Relaxed structures: Sc2Si2O7

In Sc2Si2O7, one Si atom in 8 was replaced by V, Cr or Zn. All runs used one cell of 44 atoms, in which the atoms and the lattice relaxed.

Sc2Si2O7 (C2/m), relaxed in r2SCAN+rVV10:
{"group": "C2/m", "cell": {"a": 6.504, "b": 8.471, "c": 4.678, "beta": 102.71}, "sites": [["O", "2c", 0, 0, 0.5], ["O", "4i", 0.1058, 0.5, 0.2787], ["O", "8j", 0.2367, 0.1581, 0.214], ["Sc", "4g", 0, 0.3092, 0], ["Si", "4i", 0.2246, 0, 0.4087]]}

Sc2Si2O7 (C2/m), relaxed in PBE0-1/3:
{"group": "C2/m", "cell": {"a": 6.478, "b": 8.492, "c": 4.673, "beta": 102.76}, "sites": [["O", "2c", 0, 0, 0.5], ["O", "4i", 0.1059, 0.5, 0.2801], ["O", "8j", 0.2354, 0.1571, 0.2123], ["Sc", "4g", 0, 0.3101, 0], ["Si", "4i", 0.2242, 0, 0.4072]]}

V substituting for Si in Sc2Si2O7 (C2/m), 1 in 8, spin-polarized, relaxed in HSE06:
44
Lattice="4.2635 4.2736 -4.6322 4.2635 -4.2736 -4.6322 -4.4072 0 -9.262" pbc="T T T"
O 3.647 0 -16.254
Si 2.101 0 -15.841
O 1.79 -1.327 -14.946
O 1.79 1.327 -14.946
O 1.211 -2.808 -13.032
O 1.211 2.808 -13.032
O 4.384 -1.344 -12.893
O 4.384 1.344 -12.893
O 0.242 0 -12.59
O 6.725 0 -12.536
Si 4.114 0 -11.996
O 2.563 0 -11.59
Si 1.018 0 -11.147
Si 7.504 0 -11.109
O -1.538 0 -10.575
O 4.879 0 -10.554
O 0.774 -1.341 -10.234
O 0.774 1.341 -10.234
Sc -1.178 -1.671 -9.326
Sc 5.296 -1.615 -9.257
Sc 5.296 1.615 -9.257
Sc -1.178 1.671 -9.326
Sc 2.06 -2.638 -9.174
Sc 2.06 2.638 -9.174
O 3.372 -1.34 -8.256
O 3.372 1.34 -8.256
O 5.696 0 -7.992
O -0.974 0 -7.869
V -3.135 0 -7.392
Si 3.055 0 -7.384
O 1.461 0 -7.093
Si -0.043 0 -6.5
O 3.783 0 -5.933
O -2.577 0 -5.734
O 2.953 -2.929 -5.598
O -0.262 -1.338 -5.593
O -0.262 1.338 -5.593
O 2.953 2.929 -5.598
Sc 4.247 -1.595 -4.655
Sc 4.247 1.595 -4.655
O 2.317 -1.335 -3.648
O 2.317 1.335 -3.648
Si 2.067 0 -2.74
O 0.529 0 -2.261

V substituting for Si in Sc2Si2O7 (C2/m), 1 in 8, spin-polarized, relaxed in PBEsol:
44
Lattice="4.2521 4.2607 -4.6359 4.2521 -4.2607 -4.6359 -4.4074 0 -9.2806" pbc="T T T"
O 3.626 0 -16.278
Si 2.069 0 -15.863
O 1.765 -1.337 -14.964
O 1.765 1.337 -14.964
O 1.201 -2.788 -13.045
O 1.201 2.788 -13.045
O 4.374 -1.354 -12.914
O 4.374 1.354 -12.914
O 0.212 0 -12.615
O 6.688 0 -12.559
Si 4.109 0 -12.012
O 2.546 0 -11.615
Si 0.994 0 -11.165
Si 7.469 0 -11.123
O -1.528 0 -10.583
O 4.872 0 -10.56
O 0.761 -1.35 -10.248
O 0.761 1.35 -10.248
Sc -1.182 -1.669 -9.337
Sc 5.277 -1.616 -9.269
Sc 5.277 1.616 -9.269
Sc -1.182 1.669 -9.337
Sc 2.05 -2.623 -9.192
Sc 2.05 2.623 -9.192
O 3.373 -1.351 -8.267
O 3.373 1.351 -8.267
O 5.667 0 -8.006
O -0.984 0 -7.897
V -3.132 0 -7.404
Si 3.059 0 -7.392
O 1.456 0 -7.109
Si -0.056 0 -6.516
O 3.789 0 -5.932
O -2.565 0 -5.741
O 2.934 -2.907 -5.604
O -0.275 -1.347 -5.604
O -0.275 1.347 -5.604
O 2.934 2.907 -5.604
Sc 4.233 -1.596 -4.656
Sc 4.233 1.596 -4.656
O 2.315 -1.344 -3.652
O 2.315 1.344 -3.652
Si 2.073 0 -2.74
O 0.528 0 -2.257

V substituting for Si in Sc2Si2O7 (C2/m), 1 in 8, spin-polarized, relaxed in r2SCAN:
44
Lattice="4.2744 4.265 -4.6305 4.2744 -4.265 -4.6305 -4.4255 0 -9.2652" pbc="T T T"
O 3.646 0 -16.254
Si 2.097 0 -15.846
O 1.78 -1.328 -14.952
O 1.78 1.328 -14.952
O 1.214 -2.793 -13.028
O 1.214 2.793 -13.028
O 4.397 -1.345 -12.889
O 4.397 1.345 -12.889
O 0.238 0 -12.593
O 6.745 0 -12.537
Si 4.12 0 -11.992
O 2.565 0 -11.597
Si 1.02 0 -11.154
Si 7.522 0 -11.11
O -1.551 0 -10.573
O 4.884 0 -10.551
O 0.772 -1.34 -10.24
O 0.772 1.34 -10.24
Sc -1.184 -1.673 -9.329
Sc 5.306 -1.617 -9.257
Sc 5.306 1.617 -9.257
Sc -1.184 1.673 -9.329
Sc 2.063 -2.625 -9.172
Sc 2.063 2.625 -9.172
O 3.387 -1.341 -8.249
O 3.387 1.341 -8.249
O 5.713 0 -7.994
O -0.977 0 -7.876
V -3.148 0 -7.387
Si 3.061 0 -7.379
O 1.463 0 -7.1
Si -0.044 0 -6.511
O 3.788 0 -5.928
O -2.591 0 -5.726
O 2.953 -2.92 -5.602
O -0.27 -1.338 -5.602
O -0.27 1.338 -5.602
O 2.953 2.92 -5.602
Sc 4.255 -1.596 -4.65
Sc 4.255 1.596 -4.65
O 2.322 -1.335 -3.641
O 2.322 1.335 -3.641
Si 2.067 0 -2.732
O 0.529 0 -2.253

V substituting for Si in Sc2Si2O7 (C2/m), 1 in 8, spin-polarized, relaxed in r2SCAN+rVV10:
44
Lattice="4.265 4.2509 -4.6185 4.265 -4.2509 -4.6185 -4.4294 0 -9.2537" pbc="T T T"
O 3.626 0 -16.227
Si 2.076 0 -15.821
O 1.759 -1.328 -14.929
O 1.759 1.328 -14.929
O 1.203 -2.775 -12.995
O 1.203 2.775 -12.995
O 4.384 -1.346 -12.858
O 4.384 1.346 -12.858
O 0.222 0 -12.574
O 6.725 0 -12.513
Si 4.107 0 -11.964
O 2.55 0 -11.578
Si 1.005 0 -11.138
Si 7.5 0 -11.086
O -1.557 0 -10.552
O 4.868 0 -10.524
O 0.759 -1.34 -10.225
O 0.759 1.34 -10.225
Sc -1.191 -1.672 -9.314
Sc -1.191 1.672 -9.314
Sc 2.052 -2.611 -9.155
Sc 5.291 -1.616 -9.236
Sc 5.291 1.616 -9.236
Sc 2.052 2.611 -9.155
O 3.381 -1.342 -8.227
O 3.381 1.342 -8.227
O 5.696 0 -7.979
O -0.986 0 -7.868
V -3.147 0 -7.375
Si 3.054 0 -7.36
O 1.454 0 -7.096
Si -0.052 0 -6.504
O 3.776 0 -5.909
O -2.597 0 -5.714
O 2.94 -2.905 -5.593
O -0.279 -1.337 -5.597
O -0.279 1.337 -5.597
O 2.94 2.905 -5.593
Sc 4.245 -1.595 -4.638
Sc 4.245 1.595 -4.638
O 2.319 -1.335 -3.628
O 2.319 1.335 -3.628
Si 2.066 0 -2.721
O 0.528 0 -2.244

V substituting for Si in Sc2Si2O7 (C2/m), 1 in 8, spin-polarized, relaxed in PBE0-1/3:
44
Lattice="4.2499 4.2631 -4.6158 4.2499 -4.2631 -4.6158 -4.4011 0 -9.2367" pbc="T T T"
O 3.629 0 -16.202
Si 2.087 0 -15.794
O 1.775 -1.323 -14.902
O 1.775 1.323 -14.902
O 1.201 -2.801 -12.99
O 1.201 2.801 -12.99
O 4.366 -1.34 -12.85
O 4.366 1.34 -12.85
O 0.236 0 -12.552
O 6.703 0 -12.495
Si 4.097 0 -11.956
O 2.55 0 -11.553
Si 1.008 0 -11.114
Si 7.478 0 -11.072
O -1.541 0 -10.544
O 4.859 0 -10.519
O 0.766 -1.336 -10.203
O 0.766 1.336 -10.203
Sc -1.179 -1.669 -9.3
Sc -1.179 1.669 -9.3
Sc 5.277 -1.612 -9.226
Sc 5.277 1.612 -9.226
Sc 2.05 -2.631 -9.145
Sc 2.05 2.631 -9.145
O 3.36 -1.336 -8.228
O 3.36 1.336 -8.228
O 5.678 0 -7.965
O -0.978 0 -7.845
V -3.129 0 -7.371
Si 3.042 0 -7.36
O 1.452 0 -7.074
Si -0.048 0 -6.481
O 3.766 0 -5.913
O -2.576 0 -5.718
O 2.942 -2.923 -5.581
O -0.266 -1.334 -5.578
O -0.266 1.334 -5.578
O 2.942 2.923 -5.581
Sc 4.235 -1.591 -4.639
Sc 4.235 1.591 -4.639
O 2.31 -1.331 -3.635
O 2.31 1.331 -3.635
Si 2.061 0 -2.73
O 0.527 0 -2.254

Cr substituting for Si in Sc2Si2O7 (C2/m), 1 in 8, spin-polarized, relaxed in HSE06:
44
Lattice="4.2568 4.2769 -4.6168 4.2568 -4.2769 -4.6168 -4.4032 0 -9.234" pbc="T T T"
O 3.665 0 -16.218
Si 2.129 0 -15.793
O 1.794 -1.325 -14.892
O 1.794 1.325 -14.892
O 1.211 -2.799 -12.954
O 1.211 2.799 -12.954
O 4.375 -1.347 -12.849
O 4.375 1.347 -12.849
O 0.237 0 -12.552
O 6.709 0 -12.503
Si 4.109 0 -11.956
O 2.558 0 -11.548
Si 1.013 0 -11.111
Si 7.485 0 -11.075
O -1.546 0 -10.534
O 4.874 0 -10.516
O 0.765 -1.339 -10.2
O 0.765 1.339 -10.2
Sc -1.168 -1.678 -9.3
Sc -1.168 1.678 -9.3
Sc 2.053 -2.651 -9.165
Sc 5.283 -1.612 -9.218
Sc 5.283 1.612 -9.218
Sc 2.053 2.651 -9.165
O 3.359 -1.342 -8.233
O 3.359 1.342 -8.233
O 5.687 0 -7.955
O -1 0 -7.843
Cr -3.103 0 -7.412
Si 3.035 0 -7.366
O 1.439 0 -7.09
Si -0.058 0 -6.476
O 3.757 0 -5.909
O -2.571 0 -5.739
O 2.949 -2.932 -5.578
O -0.258 -1.342 -5.574
O -0.258 1.342 -5.574
O 2.949 2.932 -5.578
Sc 4.234 -1.593 -4.64
Sc 4.234 1.593 -4.64
O 2.315 -1.336 -3.634
O 2.315 1.336 -3.634
Si 2.062 0 -2.73
O 0.524 0 -2.257

Cr substituting for Si in Sc2Si2O7 (C2/m), 1 in 8, spin-polarized, relaxed in PBEsol:
44
Lattice="4.2448 4.264 -4.6203 4.2448 -4.264 -4.6203 -4.403 0 -9.2524" pbc="T T T"
O 3.65 0 -16.24
Si 2.104 0 -15.815
O 1.77 -1.334 -14.911
O 1.77 1.334 -14.911
O 1.2 -2.776 -12.968
O 1.2 2.776 -12.968
O 4.363 -1.357 -12.866
O 4.363 1.357 -12.866
O 0.208 0 -12.578
O 6.67 0 -12.526
Si 4.103 0 -11.971
O 2.541 0 -11.57
Si 0.989 0 -11.129
Si 7.449 0 -11.089
O -1.536 0 -10.542
O 4.868 0 -10.52
O 0.751 -1.348 -10.213
O 0.751 1.348 -10.213
Sc -1.173 -1.677 -9.311
Sc -1.173 1.677 -9.311
Sc 2.042 -2.636 -9.183
Sc 5.265 -1.613 -9.228
Sc 5.265 1.613 -9.228
Sc 2.042 2.636 -9.183
O 3.357 -1.352 -8.243
O 3.357 1.352 -8.243
O 5.658 0 -7.967
O -1.012 0 -7.868
Cr -3.093 0 -7.425
Si 3.036 0 -7.374
O 1.431 0 -7.108
Si -0.072 0 -6.489
O 3.758 0 -5.907
O -2.563 0 -5.747
O 2.929 -2.91 -5.584
O -0.27 -1.352 -5.584
O -0.27 1.352 -5.584
O 2.929 2.91 -5.584
Sc 4.219 -1.594 -4.643
Sc 4.219 1.594 -4.643
O 2.313 -1.346 -3.638
O 2.313 1.346 -3.638
Si 2.068 0 -2.729
O 0.521 0 -2.256

Cr substituting for Si in Sc2Si2O7 (C2/m), 1 in 8, spin-polarized, relaxed in r2SCAN:
44
Lattice="4.2687 4.2696 -4.616 4.2687 -4.2696 -4.616 -4.4221 0 -9.2384" pbc="T T T"
O 3.668 0 -16.22
Si 2.128 0 -15.8
O 1.788 -1.326 -14.901
O 1.788 1.326 -14.901
O 1.214 -2.781 -12.95
O 1.214 2.781 -12.95
O 4.388 -1.348 -12.844
O 4.388 1.348 -12.844
O 0.233 0 -12.557
O 6.73 0 -12.505
Si 4.115 0 -11.953
O 2.561 0 -11.555
Si 1.015 0 -11.119
Si 7.506 0 -11.078
O -1.559 0 -10.533
O 4.88 0 -10.513
O 0.763 -1.339 -10.207
O 0.763 1.339 -10.207
Sc -1.174 -1.68 -9.303
Sc -1.174 1.68 -9.303
Sc 2.056 -2.64 -9.165
Sc 5.295 -1.615 -9.219
Sc 5.295 1.615 -9.219
Sc 2.056 2.64 -9.165
O 3.373 -1.343 -8.227
O 3.373 1.343 -8.227
O 5.705 0 -7.958
O -1.004 0 -7.849
Cr -3.114 0 -7.411
Si 3.042 0 -7.363
O 1.442 0 -7.098
Si -0.056 0 -6.487
O 3.763 0 -5.906
O -2.591 0 -5.731
O 2.95 -2.924 -5.583
O -0.265 -1.342 -5.583
O -0.265 1.342 -5.583
O 2.95 2.924 -5.583
Sc 4.242 -1.595 -4.638
Sc 4.242 1.595 -4.638
O 2.321 -1.336 -3.627
O 2.321 1.336 -3.627
Si 2.064 0 -2.722
O 0.524 0 -2.252

Cr substituting for Si in Sc2Si2O7 (C2/m), 1 in 8, spin-polarized, relaxed in r2SCAN+rVV10:
44
Lattice="4.2587 4.2545 -4.6029 4.2587 -4.2545 -4.6029 -4.4243 0 -9.2238" pbc="T T T"
O 3.647 0 -16.189
Si 2.108 0 -15.77
O 1.766 -1.326 -14.873
O 1.766 1.326 -14.873
O 1.205 -2.763 -12.915
O 1.205 2.763 -12.915
O 4.376 -1.349 -12.81
O 4.376 1.349 -12.81
O 0.219 0 -12.535
O 6.71 0 -12.479
Si 4.102 0 -11.923
O 2.547 0 -11.533
Si 1.001 0 -11.1
Si 7.483 0 -11.052
O -1.565 0 -10.508
O 4.865 0 -10.484
O 0.751 -1.338 -10.189
O 0.751 1.338 -10.189
Sc -1.179 -1.678 -9.285
Sc -1.179 1.678 -9.285
Sc 5.28 -1.614 -9.196
Sc 5.28 1.614 -9.196
Sc 2.046 -2.625 -9.146
Sc 2.046 2.625 -9.146
O 3.367 -1.344 -8.204
O 3.367 1.344 -8.204
O 5.687 0 -7.94
O -1.011 0 -7.839
Cr -3.113 0 -7.396
Si 3.035 0 -7.343
O 1.434 0 -7.093
Si -0.063 0 -6.48
O 3.751 0 -5.886
O -2.597 0 -5.718
O 2.936 -2.909 -5.573
O -0.273 -1.341 -5.577
O -0.273 1.341 -5.577
O 2.936 2.909 -5.573
Sc 4.233 -1.594 -4.624
Sc 4.233 1.594 -4.624
O 2.318 -1.336 -3.614
O 2.318 1.336 -3.614
Si 2.062 0 -2.711
O 0.522 0 -2.242

Cr substituting for Si in Sc2Si2O7 (C2/m), 1 in 8, spin-polarized, relaxed in PBE0-1/3:
44
Lattice="4.2439 4.2658 -4.6007 4.2439 -4.2658 -4.6007 -4.3974 0 -9.2087" pbc="T T T"
O 3.648 0 -16.159
Si 2.115 0 -15.745
O 1.778 -1.32 -14.848
O 1.778 1.32 -14.848
O 1.2 -2.794 -12.913
O 1.2 2.794 -12.913
O 4.359 -1.342 -12.807
O 4.359 1.342 -12.807
O 0.231 0 -12.515
O 6.688 0 -12.462
Si 4.093 0 -11.917
O 2.546 0 -11.512
Si 1.005 0 -11.079
Si 7.461 0 -11.039
O -1.549 0 -10.503
O 4.856 0 -10.482
O 0.758 -1.334 -10.17
O 0.758 1.334 -10.17
Sc -1.17 -1.674 -9.273
Sc -1.17 1.674 -9.273
Sc 5.266 -1.609 -9.188
Sc 5.266 1.609 -9.188
Sc 2.044 -2.643 -9.136
Sc 2.044 2.643 -9.136
O 3.348 -1.338 -8.205
O 3.348 1.338 -8.205
O 5.672 0 -7.929
O -1.004 0 -7.82
Cr -3.099 0 -7.389
Si 3.023 0 -7.342
O 1.431 0 -7.071
Si -0.062 0 -6.459
O 3.741 0 -5.89
O -2.566 0 -5.723
O 2.938 -2.925 -5.561
O -0.261 -1.338 -5.56
O -0.261 1.338 -5.56
O 2.938 2.925 -5.561
Sc 4.222 -1.59 -4.625
Sc 4.222 1.59 -4.625
O 2.309 -1.332 -3.62
O 2.309 1.332 -3.62
Si 2.056 0 -2.719
O 0.522 0 -2.25

Zn substituting for Si in Sc2Si2O7 (C2/m), 1 in 8, spin-polarized, relaxed in HSE06:
44
Lattice="4.3778 4.2697 -4.6073 4.3959 -4.232 -4.5561 -4.5287 0.0659 -9.1565" pbc="T T T"
Si 2.392 -0.179 -15.794
O 2.94 1.166 -15.127
O 1.791 -1.222 -14.664
O 1.382 2.631 -13.321
O 1.143 -2.732 -12.815
O 4.492 -1.168 -12.733
O 4.667 1.535 -12.723
O 6.987 0.115 -12.361
O 0.21 0.204 -12.419
Si 4.232 0.204 -11.889
O -0.744 3.242 -11.905
Zn 1.025 4.073 -11.935
O 2.638 0.355 -11.637
Si 1.142 0.177 -11.074
Si 7.657 0.033 -10.897
O -1.643 0.113 -10.422
O 4.914 0.152 -10.412
O 0.978 -1.219 -10.253
O 0.818 1.422 -10.079
Sc -0.92 -1.625 -9.381
Sc -1.118 1.728 -9.194
Sc 2.166 -2.595 -9.109
Sc 5.246 -1.482 -9.136
Sc 5.404 1.707 -9.095
Sc 2.135 2.77 -9.098
O 3.42 -1.203 -8.083
O 3.49 1.457 -8.145
O -0.849 0.077 -7.884
O 5.86 0.061 -7.845
Si 3.11 0.162 -7.236
O 1.527 0.204 -6.918
Si -0.03 0.089 -6.461
O 3.849 0.208 -5.774
O -2.645 0.03 -5.636
O -0.353 1.44 -5.586
O -0.221 -1.228 -5.515
O 2.768 2.952 -5.508
O 3.072 -2.867 -5.437
Sc 4.308 -1.403 -4.619
Sc 3.883 1.768 -4.282
O 2.34 -1.258 -3.571
O 1.982 1.308 -3.524
Si 1.935 -0.028 -2.594
O 0.47 -0.264 -1.959

Zn substituting for Si in Sc2Si2O7 (C2/m), 1 in 8, spin-polarized, relaxed in PBEsol:
44
Lattice="4.3307 4.2899 -4.6409 4.3203 -4.2093 -4.5766 -4.449 0.0646 -9.195" pbc="T T T"
Si 2.389 -0.121 -15.899
O 2.837 1.253 -15.195
O 1.809 -1.166 -14.768
O 1.391 2.68 -13.381
O 1.19 -2.677 -12.932
O 4.442 -1.156 -12.79
O 4.576 1.573 -12.766
O 6.83 0.151 -12.456
O 0.17 0.184 -12.446
O -0.635 3.317 -11.992
Si 4.181 0.218 -11.932
O 2.588 0.308 -11.655
Si 1.087 0.178 -11.079
Si 7.54 0.08 -10.99
O -1.564 0.15 -10.481
O 4.874 0.171 -10.452
O 0.925 -1.195 -10.205
O 0.786 1.448 -10.098
Sc -0.988 -1.577 -9.336
Sc 5.215 -1.475 -9.202
Sc 5.339 1.738 -9.156
Sc -1.201 1.758 -9.175
Sc 2.075 2.763 -9.154
Sc 2.101 -2.542 -9.128
O 3.428 1.475 -8.188
O 3.396 -1.206 -8.126
O -0.872 0.061 -7.877
O 5.779 0.095 -7.922
Zn -3.178 -0.169 -7.491
Si 3.114 0.164 -7.253
O 1.523 0.166 -6.9
Si -0.038 0.079 -6.457
O 3.883 0.213 -5.803
O -2.685 0.05 -5.708
O -0.366 1.439 -5.593
O 2.786 2.95 -5.57
O 2.981 -2.839 -5.484
O -0.281 -1.241 -5.518
Sc 4.295 -1.471 -4.596
Sc 3.987 1.795 -4.363
O 2.332 -1.262 -3.608
O 2.046 1.359 -3.574
Si 1.963 0.01 -2.652
O 0.471 -0.197 -2.074

Zn substituting for Si in Sc2Si2O7 (C2/m), 1 in 8, spin-polarized, relaxed in r2SCAN:
44
Lattice="4.3585 4.2975 -4.6243 4.3494 -4.2216 -4.5635 -4.4802 0.0619 -9.1672" pbc="T T T"
Si 2.393 -0.152 -15.819
O 2.851 1.21 -15.12
O 1.797 -1.206 -14.702
O 1.387 2.658 -13.331
O 1.142 -2.752 -12.853
O 4.492 -1.154 -12.753
O 4.597 1.568 -12.727
O 0.202 0.171 -12.431
O 6.904 0.159 -12.406
Zn 1.155 4.026 -12.029
Si 4.206 0.216 -11.902
O -0.65 3.279 -11.881
O 2.619 0.267 -11.631
Si 1.117 0.162 -11.079
Si 7.604 0.085 -10.949
O -1.593 0.17 -10.453
O 4.896 0.176 -10.428
O 0.921 -1.214 -10.228
O 0.832 1.428 -10.091
Sc -1.017 -1.585 -9.329
Sc 5.245 -1.474 -9.173
Sc -1.115 1.754 -9.205
Sc 2.108 -2.549 -9.106
Sc 5.375 1.737 -9.117
Sc 2.113 2.784 -9.117
O 3.461 1.479 -8.157
O 3.403 -1.187 -8.103
O -0.877 0.081 -7.862
O 5.844 0.079 -7.881
Si 3.104 0.175 -7.248
O 1.518 0.2 -6.915
Si -0.032 0.096 -6.451
O 3.863 0.221 -5.8
O -2.685 0.051 -5.674
O -0.364 1.446 -5.586
O 3.008 -2.846 -5.465
O -0.256 -1.222 -5.516
O 2.811 2.981 -5.544
Sc 4.261 -1.409 -4.614
Sc 4.004 1.807 -4.333
O 2.327 -1.242 -3.582
O 2.045 1.356 -3.56
Si 1.957 0.026 -2.628
O 0.474 -0.174 -2.043

Zn substituting for Si in Sc2Si2O7 (C2/m), 1 in 8, spin-polarized, relaxed in r2SCAN+rVV10:
44
Lattice="4.3466 4.2831 -4.6066 4.3376 -4.2102 -4.5485 -4.4794 0.0589 -9.1455" pbc="T T T"
Si 2.375 -0.162 -15.773
O 2.838 1.196 -15.068
O 1.775 -1.215 -14.658
O 1.376 2.642 -13.3
O 1.131 -2.741 -12.803
O 4.477 -1.153 -12.71
O 4.588 1.574 -12.68
O 0.186 0.172 -12.4
O 6.885 0.157 -12.373
Zn 1.149 4.006 -11.998
Si 4.193 0.219 -11.865
O -0.657 3.257 -11.849
O 2.604 0.278 -11.608
Si 1.105 0.164 -11.052
Si 7.578 0.08 -10.915
O -1.593 0.169 -10.422
O 4.876 0.175 -10.39
O 0.914 -1.216 -10.208
O 0.821 1.424 -10.058
Sc -1.016 -1.582 -9.305
Sc -1.121 1.752 -9.173
Sc 2.098 -2.539 -9.085
Sc 5.225 -1.476 -9.143
Sc 5.359 1.733 -9.085
Sc 2.104 2.771 -9.092
O 3.392 -1.191 -8.076
O 3.452 1.477 -8.129
O 5.825 0.077 -7.853
O -0.888 0.075 -7.843
Si 3.094 0.172 -7.224
O 1.507 0.199 -6.901
Si -0.041 0.094 -6.435
O 3.852 0.218 -5.777
O -2.695 0.051 -5.661
O -0.372 1.447 -5.579
O -0.263 -1.222 -5.5
O 2.79 2.962 -5.533
O 2.994 -2.838 -5.45
Sc 4.25 -1.415 -4.593
Sc 3.991 1.8 -4.325
O 2.327 -1.246 -3.563
O 2.032 1.349 -3.549
Si 1.954 0.022 -2.613
O 0.473 -0.187 -2.025

Zn substituting for Si in Sc2Si2O7 (C2/m), 1 in 8, spin-polarized, relaxed in PBE0-1/3:
44
Lattice="4.3675 4.2635 -4.5927 4.3816 -4.2194 -4.5393 -4.5221 0.0661 -9.131" pbc="T T T"
Si 2.376 -0.174 -15.742
O 2.931 1.166 -15.083
O 1.774 -1.212 -14.618
O 1.374 2.633 -13.283
O 1.128 -2.726 -12.773
O 4.482 -1.158 -12.695
O 4.652 1.538 -12.682
O 0.205 0.202 -12.383
O 6.97 0.121 -12.32
Si 4.219 0.208 -11.853
O -0.751 3.229 -11.866
Zn 1.003 4.063 -11.883
O 2.628 0.352 -11.608
Si 1.136 0.178 -11.044
Si 7.635 0.038 -10.859
O -1.641 0.118 -10.394
O 4.897 0.156 -10.38
O 0.973 -1.212 -10.221
O 0.817 1.423 -10.055
Sc -0.921 -1.614 -9.352
Sc -1.116 1.73 -9.173
Sc 2.157 -2.584 -9.078
Sc 5.23 -1.475 -9.106
Sc 5.391 1.709 -9.067
Sc 2.13 2.766 -9.07
O 3.409 -1.195 -8.054
O 3.48 1.457 -8.119
O -0.848 0.077 -7.864
O 5.845 0.066 -7.818
Si 3.098 0.167 -7.213
O 1.52 0.207 -6.898
Si -0.035 0.091 -6.444
O 3.833 0.214 -5.755
O -2.637 0.032 -5.621
O -0.355 1.44 -5.574
O -0.222 -1.221 -5.5
O 2.761 2.948 -5.491
O 3.057 -2.859 -5.418
Sc 4.293 -1.397 -4.605
Sc 3.872 1.764 -4.267
O 2.333 -1.251 -3.558
O 1.972 1.305 -3.513
Si 1.929 -0.025 -2.583
O 0.47 -0.261 -1.945
